Computed properties of MgCu2PbTe4 (I-4)

MgCu2PbTe4 was derived from MgCu2SnTe4 (I-4; itself made from Cu2ZnSnS4 by substitution) by replacing Sn by Pb.

Structure relaxed by PBE in the program VASP. Relaxed separately: the machine-learned potential PET-MAD-S 1.6.

Computing times, on virtual CPUs of a shared server
Method | k-points | One run
PBE (VASP) | 9×9×9 | 3.7 min on 8 CPUs
PET-MAD-S 1.6 | n/a | under 1 s on 1 CPU
One run is the wall time to compute the 8-atom cell from scratch, at fixed geometry with those k-points, plus any analysis of its bands, orbitals and charges, which differs between methods.

The density of states is a broadened average over interpolated bands, and can be 20% or more from the value at the Fermi level itself.

data_MgCu2PbTe4
_symmetry_space_group_name_H-M 'I-4'
_symmetry_Int_Tables_number 82
_cell_length_a 6.327
_cell_length_b 6.327
_cell_length_c 12.677
_cell_angle_alpha 90
_cell_angle_beta 90
_cell_angle_gamma 90
loop_
_atom_site_label
_atom_site_fract_x
_atom_site_fract_y
_atom_site_fract_z
Mg1 0 0.5 0.25
Cu1 0 0 0
Cu2 0.5 0 0.25
Pb1 0 0 0.5
Te1 0.238 0.2076 0.1311

Property | PBE | PET-MAD-S 1.6
Formation energy (eV/atom) | −0.274 | −0.370
Volume per atom (Å³) | 31.72 | 31.00
Bulk modulus (GPa) | n/a | 42
Density of states at E_F (states/eV per atom) | 0.43 | n/a

It has no band gap in PBE, and the states at the Fermi level are mainly Te p and Cu d.

At 0 K, PET-MAD-S 1.6 finds no imaginary vibration in a supercell of 64 atoms.